Relaxed structures: IrB

Films of IrB with (100) faces were cut to different thicknesses. Each has the bulk's composition, and bare surfaces. The in-plane lattice was held at the bulk's, and all atoms relaxed.

IrB (Cmcm), relaxed in r2SCAN+SOC:
{"group": "Cmcm", "cell": {"a": 3.983, "b": 5.866, "c": 3.935}, "sites": [["B", "4c", 0, 0.3947, 0.25], ["Ir", "4c", 0, 0.2465, 0.75]]}

The (100) surface of IrB (Cmcm), 4.0 Å film, relaxed in r2SCAN:
8
Lattice="3.935 0 0 0 5.8528 0 0 0 15.0148" pbc="T T F"
Ir 2.951 1.46 6.54
Ir 0.984 4.393 6.54
B 0.984 0.604 6.578
B 2.951 5.249 6.578
B 2.951 2.323 8.437
B 0.984 3.53 8.437
Ir 0.984 1.467 8.475
Ir 2.951 4.386 8.475

The (100) surface of IrB (Cmcm), 4.0 Å film, relaxed in PBEsol:
8
Lattice="3.8275 0 0 0 5.7564 0 0 0 15.0148" pbc="T T F"
B 0.957 0.574 6.537
Ir 2.871 1.53 6.53
Ir 0.957 4.226 6.53
B 2.871 5.182 6.537
Ir 0.957 1.348 8.485
B 2.871 2.304 8.478
B 0.957 3.453 8.478
Ir 2.871 4.409 8.485

The (100) surface of IrB (Cmcm), 4.0 Å film, relaxed in r2SCAN+SOC:
8
Lattice="3.9343 0 0 0 5.8658 0 0 0 15.0148" pbc="T T F"
Ir 2.951 1.465 6.543
Ir 0.984 4.401 6.543
B 0.984 0.603 6.576
B 2.951 5.263 6.576
B 2.951 2.33 8.439
B 0.984 3.535 8.439
Ir 0.984 1.468 8.472
Ir 2.951 4.398 8.472

The (100) surface of IrB (Cmcm), 6.0 Å film, relaxed in r2SCAN:
12
Lattice="3.935 0 0 0 5.8528 0 0 0 17.0296" pbc="T T F"
B 0.984 0.564 6.584
Ir 2.951 1.485 6.584
Ir 0.984 4.367 6.584
B 2.951 5.289 6.584
Ir 0.984 1.462 8.515
B 2.951 2.297 8.515
B 0.984 3.556 8.515
Ir 2.951 4.39 8.515
B 0.984 0.564 10.445
Ir 2.951 1.485 10.446
Ir 0.984 4.367 10.446
B 2.951 5.289 10.445

The (100) surface of IrB (Cmcm), 6.0 Å film, relaxed in PBEsol:
12
Lattice="3.8275 0 0 0 5.7564 0 0 0 17.0296" pbc="T T F"
B 0.957 0.533 6.529
B 2.871 5.223 6.529
Ir 2.871 1.55 6.56
Ir 0.957 4.206 6.56
Ir 0.957 1.353 8.515
B 2.871 2.306 8.515
B 0.957 3.45 8.515
Ir 2.871 4.404 8.515
B 0.957 0.533 10.5
Ir 2.871 1.55 10.469
Ir 0.957 4.206 10.469
B 2.871 5.223 10.5

The (100) surface of IrB (Cmcm), 6.0 Å film, relaxed in r2SCAN+SOC:
12
Lattice="3.9343 0 0 0 5.8658 0 0 0 17.0296" pbc="T T F"
B 0.984 0.565 6.584
Ir 2.951 1.488 6.587
Ir 0.984 4.378 6.587
B 2.951 5.301 6.584
Ir 0.984 1.466 8.515
B 2.951 2.306 8.515
B 0.984 3.56 8.515
Ir 2.951 4.399 8.515
B 0.984 0.565 10.446
Ir 2.951 1.488 10.442
Ir 0.984 4.378 10.442
B 2.951 5.301 10.446

The (100) surface of IrB (Cmcm), 8.1 Å film, relaxed in r2SCAN:
16
Lattice="3.935 0 0 0 5.8528 0 0 0 19.0444" pbc="T T F"
B 0.984 0.568 6.593
Ir 2.951 1.483 6.6
Ir 0.984 4.37 6.6
B 2.951 5.285 6.593
Ir 0.984 1.45 8.544
B 2.951 2.309 8.513
B 0.984 3.544 8.513
Ir 2.951 4.403 8.544
B 0.984 0.617 10.531
Ir 2.951 1.477 10.5
Ir 0.984 4.376 10.5
B 2.951 5.236 10.531
Ir 0.984 1.443 12.445
Ir 2.951 4.41 12.445
B 2.951 2.358 12.451
B 0.984 3.494 12.451

The (100) surface of IrB (Cmcm), 8.1 Å film, relaxed in PBEsol:
16
Lattice="3.8275 0 0 0 5.7564 0 0 0 19.0444" pbc="T T F"
B 0.957 0.531 6.534
B 2.871 5.225 6.534
Ir 2.871 1.549 6.562
Ir 0.957 4.207 6.562
Ir 0.957 1.349 8.532
B 2.871 2.315 8.503
B 0.957 3.441 8.503
Ir 2.871 4.408 8.532
B 0.957 0.563 10.542
Ir 2.871 1.529 10.512
Ir 0.957 4.227 10.512
B 2.871 5.194 10.542
Ir 0.957 1.329 12.482
B 2.871 2.347 12.51
B 0.957 3.409 12.51
Ir 2.871 4.427 12.482

The (100) surface of IrB (Cmcm), 8.1 Å film, relaxed in r2SCAN+SOC:
16
Lattice="3.9343 0 0 0 5.8658 0 0 0 19.0444" pbc="T T F"
B 0.984 0.569 6.596
Ir 2.951 1.486 6.603
Ir 0.984 4.38 6.603
B 2.951 5.297 6.596
Ir 0.984 1.455 8.545
B 2.951 2.315 8.516
B 0.984 3.551 8.516
Ir 2.951 4.411 8.545
B 0.984 0.618 10.529
Ir 2.951 1.478 10.499
Ir 0.984 4.388 10.499
B 2.951 5.248 10.529
Ir 0.984 1.447 12.442
B 2.951 2.364 12.449
B 0.984 3.501 12.449
Ir 2.951 4.419 12.442

The (100) surface of IrB (Cmcm), 10.1 Å film, relaxed in r2SCAN:
20
Lattice="3.935 0 0 0 5.8528 0 0 0 21.0593" pbc="T T F"
B 0.984 0.571 6.604
Ir 2.951 1.482 6.611
Ir 0.984 4.37 6.611
B 2.951 5.282 6.604
B 2.951 2.305 8.52
B 0.984 3.548 8.52
Ir 0.984 1.451 8.559
Ir 2.951 4.402 8.559
B 0.984 0.605 10.53
Ir 2.951 1.491 10.53
Ir 0.984 4.362 10.53
B 2.951 5.248 10.53
Ir 0.984 1.451 12.5
B 2.951 2.305 12.539
B 0.984 3.548 12.539
Ir 2.951 4.402 12.5
Ir 2.951 1.482 14.448
Ir 0.984 4.37 14.448
B 0.984 0.571 14.455
B 2.951 5.282 14.455

The (100) surface of IrB (Cmcm), 10.1 Å film, relaxed in PBEsol:
20
Lattice="3.8275 0 0 0 5.7564 0 0 0 21.0593" pbc="T T F"
B 0.957 0.532 6.536
B 2.871 5.224 6.536
Ir 2.871 1.55 6.564
Ir 0.957 4.206 6.564
Ir 0.957 1.349 8.536
B 2.871 2.314 8.5
B 0.957 3.442 8.5
Ir 2.871 4.407 8.536
B 0.957 0.554 10.53
Ir 2.871 1.536 10.53
Ir 0.957 4.221 10.53
B 2.871 5.202 10.53
Ir 0.957 1.349 12.523
Ir 2.871 4.407 12.523
B 2.871 2.314 12.559
B 0.957 3.442 12.559
B 0.957 0.532 14.524
Ir 2.871 1.55 14.495
Ir 0.957 4.206 14.495
B 2.871 5.224 14.524

The (100) surface of IrB (Cmcm), 10.1 Å film, relaxed in r2SCAN+SOC:
20
Lattice="3.9343 0 0 0 5.8658 0 0 0 21.0593" pbc="T T F"
B 0.984 0.572 6.609
Ir 2.951 1.485 6.616
Ir 0.984 4.381 6.616
B 2.951 5.294 6.609
B 2.951 2.312 8.525
B 0.984 3.554 8.525
Ir 0.984 1.456 8.562
Ir 2.951 4.41 8.562
B 0.984 0.607 10.53
Ir 2.951 1.491 10.53
Ir 0.984 4.375 10.53
B 2.951 5.259 10.53
Ir 0.984 1.456 12.498
B 2.951 2.312 12.534
B 0.984 3.554 12.534
Ir 2.951 4.41 12.498
Ir 2.951 1.485 14.443
Ir 0.984 4.381 14.443
B 0.984 0.572 14.45
B 2.951 5.294 14.45
